Relaxed structures: YMn2SnSi

A uniaxial stress strained YMn2SnSi along [110]. Positive strain is tensile. Indices refer to the conventional cell of the ordered crystal (I4mm). The atoms and the rest of the lattice relaxed, so that the only stress is the imposed one.

YMn2SnSi (I4mm), -1% uniaxial strain along [110], spin-polarized, relaxed in PBEsol (VASP):
{"group": "Fmm2", "cell": {"a": 5.513, "b": 5.568, "c": 11.259}, "sites": [["Mn", "8b", 0.25, 0.25, 0.2339], ["Si", "4a", 0, 0, 0.6215], ["Sn", "4a", 0, 0, 0.3832], ["Y", "4a", 0, 0, 0.0157]]}

YMn2SnSi (I4mm), +1% uniaxial strain along [110], spin-polarized, relaxed in PBEsol (VASP):
{"group": "Fmm2", "cell": {"a": 5.568, "b": 5.624, "c": 11.151}, "sites": [["Mn", "8b", 0.25, 0.25, 0.266], ["Si", "4a", 0, 0, 0.3776], ["Sn", "4a", 0, 0, 0.6172], ["Y", "4a", 0, 0, 0.985]]}

YMn2SnSi (I4mm), +2% uniaxial strain along [110], spin-polarized, relaxed in PBEsol (VASP):
{"group": "Fmm2", "cell": {"a": 5.567, "b": 5.68, "c": 11.1}, "sites": [["Mn", "8b", 0.25, 0.25, 0.266], ["Si", "4a", 0, 0, 0.3771], ["Sn", "4a", 0, 0, 0.6175], ["Y", "4a", 0, 0, 0.9853]]}

YMn2SnSi (I4mm), +2% uniaxial strain along [110], other dimensions held, spin-polarized, relaxed in PBEsol (VASP):
{"group": "Fmm2", "cell": {"a": 5.568, "b": 5.68, "c": 11.204}, "sites": [["Mn", "8b", 0.25, 0.25, 0.2662], ["Si", "4a", 0, 0, 0.3773], ["Sn", "4a", 0, 0, 0.6175], ["Y", "4a", 0, 0, 0.9846]]}
